Relaxed structures: FeN

One point defect at a time was put into strained FeN: Fe vacancy; B interstitial; H interstitial. The perfect cell has 32 atoms. Its lattice was held, and the atoms relaxed.

FeN (I-4m2), under +2.4% of biaxial strain in the (001) plane, relaxed in PBEsol (VASP):
{"group": "I-4m2", "cell": {"a": 3.032, "c": 4.046}, "sites": [["Fe", "2a", 0, 0, 0], ["N", "2c", 0, 0.5, 0.25]]}

A neutral Fe vacancy in FeN (I-4m2), under +2.4% of biaxial strain in the (001) plane, 32-atom cell, relaxed in PBEsol (VASP):
{"group": "I-42m", "cell": {"a": 8.575, "c": 8.093}, "sites": [["Fe", "2b", 0, 0, 0.5], ["Fe", "4c", 0, 0.5, 0], ["Fe", "8i", 0.2409, 0.2409, 0.4867], ["Fe", "16j", 0.0107, 0.2584, 0.7432], ["N", "8i", 0.1171, 0.1171, 0.3582], ["N", "8i", 0.1439, 0.1439, 0.8551], ["N", "16j", 0.1191, 0.361, 0.1167]]}

A neutral B interstitial in FeN (I-4m2), under +2.4% of biaxial strain in the (001) plane, 32-atom cell, relaxed in PBEsol (VASP):
33
Lattice="6.0637 0 -4.0464 6.0637 0 4.0464 0 -6.0637 4.0464" pbc="T T T"
Fe 4.603 -1.571 -2.023
Fe 7.675 -1.361 -1.888
N 4.734 -3.174 -1.027
N 7.655 -2.889 -0.831
Fe 5.937 -0.062 -0.113
Fe 9.286 -0.002 -0.06
Fe 3.2 -3.139 -0.032
Fe 9.157 -2.905 0.113
Fe 3.034 -0.19 0.06
Fe 6.115 -2.905 0.216
N 6.198 -4.616 0.851
N 2.922 -4.612 1.137
N 3.005 -1.726 1.066
N 9.082 -1.363 1.109
N 6.187 -1.341 1.139
Fe 4.677 -4.612 1.871
B 1.786 -4.818 2.023
Fe 7.608 -4.577 2.023
Fe 0.343 -3.375 2.023
Fe 4.577 -1.545 2.023
Fe 7.644 -1.646 2.175
N 4.395 -6.05 2.938
N 4.373 -3.155 2.908
N 7.623 -5.964 3.224
N 7.647 -3.166 3.195
Fe 5.937 -3.083 3.83
Fe 6.171 -0.168 4.078
N 2.932 -4.591 4.869
N 5.921 -4.623 4.878
N 6.206 -1.702 5.073
Fe 4.393 -4.643 5.934
N 4.758 -6.037 7.027
N 7.644 -5.954 6.956

A neutral H interstitial in FeN (I-4m2), under +2.4% of biaxial strain in the (001) plane, 32-atom cell, spin-polarized, relaxed in PBEsol (VASP):
33
Lattice="6.0637 0 -4.0464 6.0637 0 4.0464 0 -6.0637 4.0464" pbc="T T T"
Fe 4.557 -1.52 -2.027
Fe 7.594 -1.383 -1.894
N 7.58 -2.96 -0.984
Fe 3.179 -3.024 -0.093
Fe 9.243 -0.008 -0.093
Fe 9.077 -2.883 0.055
Fe 6.05 -2.849 0.11
Fe 3.013 -0.149 0.055
N 6.177 -4.548 0.826
N 3.132 -4.548 0.947
N 0.084 -1.722 1.103
N 2.973 -1.665 1.08
N 9.036 -1.367 1.08
N 6.147 -1.309 1.103
H 2.264 -4.548 1.582
Fe 4.714 -4.548 1.894
Fe 7.579 -4.548 2.014
Fe 4.557 -1.512 2.019
Fe 7.594 -1.649 2.152
Fe 0.697 -4.548 2.618
N 4.395 -5.994 2.945
N 4.395 -3.102 2.945
N 10.756 -3.096 2.963
N 7.58 -0.072 3.063
N 7.584 -5.953 3.201
N 7.584 -3.143 3.201
Fe 5.919 -6.028 3.963
Fe 5.919 -3.068 3.963
Fe 6.05 -0.183 4.157
N 2.902 -4.548 4.854
N 6.017 -4.548 5.013
Fe 4.385 -4.548 5.941
N 4.693 -5.999 7.009
